Relaxed structures: Rb2SeBr6

Hydrostatic pressure was applied to Rb2SeBr6. The atoms and the lattice relaxed at each pressure.

Rb2SeBr6 (Fm-3m), at 2 GPa, relaxed in HSE06 (VASP):
{"group": "Fm-3m", "cell": {"a": 10.315}, "sites": [["Br", "24e", 0, 0, 0.2466], ["Rb", "8c", 0.25, 0.25, 0.25], ["Se", "4a", 0, 0, 0]]}

Rb2SeBr6 (Fm-3m), at 2 GPa, relaxed in PBEsol (VASP):
{"group": "Fm-3m", "cell": {"a": 10.124}, "sites": [["Br", "24e", 0, 0, 0.2518], ["Rb", "8c", 0.25, 0.25, 0.25], ["Se", "4a", 0, 0, 0]]}

Rb2SeBr6 (Fm-3m), at 2 GPa, relaxed in r2SCAN (VASP):
{"group": "Fm-3m", "cell": {"a": 10.273}, "sites": [["Br", "24e", 0, 0, 0.2494], ["Rb", "8c", 0.25, 0.25, 0.25], ["Se", "4a", 0, 0, 0]]}

Rb2SeBr6 (Fm-3m), at 4 GPa, relaxed in HSE06 (VASP):
{"group": "Fm-3m", "cell": {"a": 10.072}, "sites": [["Br", "24e", 0, 0, 0.2507], ["Rb", "8c", 0.25, 0.25, 0.25], ["Se", "4a", 0, 0, 0]]}

Rb2SeBr6 (Fm-3m), at 4 GPa, relaxed in PBEsol (VASP):
{"group": "Fm-3m", "cell": {"a": 9.922}, "sites": [["Br", "24e", 0, 0, 0.2549], ["Rb", "8c", 0.25, 0.25, 0.25], ["Se", "4a", 0, 0, 0]]}

Rb2SeBr6 (Fm-3m), at 4 GPa, relaxed in r2SCAN (VASP):
{"group": "Fm-3m", "cell": {"a": 10.063}, "sites": [["Br", "24e", 0, 0, 0.2527], ["Rb", "8c", 0.25, 0.25, 0.25], ["Se", "4a", 0, 0, 0]]}

Rb2SeBr6 (Fm-3m), at 8 GPa, relaxed in HSE06 (VASP):
{"group": "Fm-3m", "cell": {"a": 9.766}, "sites": [["Br", "24e", 0, 0, 0.2552], ["Rb", "8c", 0.25, 0.25, 0.25], ["Se", "4a", 0, 0, 0]]}

Rb2SeBr6 (Fm-3m), at 8 GPa, relaxed in PBEsol (VASP):
{"group": "Fm-3m", "cell": {"a": 9.65}, "sites": [["Br", "24e", 0, 0, 0.2585], ["Rb", "8c", 0.25, 0.25, 0.25], ["Se", "4a", 0, 0, 0]]}

Rb2SeBr6 (Fm-3m), at 8 GPa, relaxed in r2SCAN (VASP):
{"group": "Fm-3m", "cell": {"a": 9.778}, "sites": [["Br", "24e", 0, 0, 0.2564], ["Rb", "8c", 0.25, 0.25, 0.25], ["Se", "4a", 0, 0, 0]]}
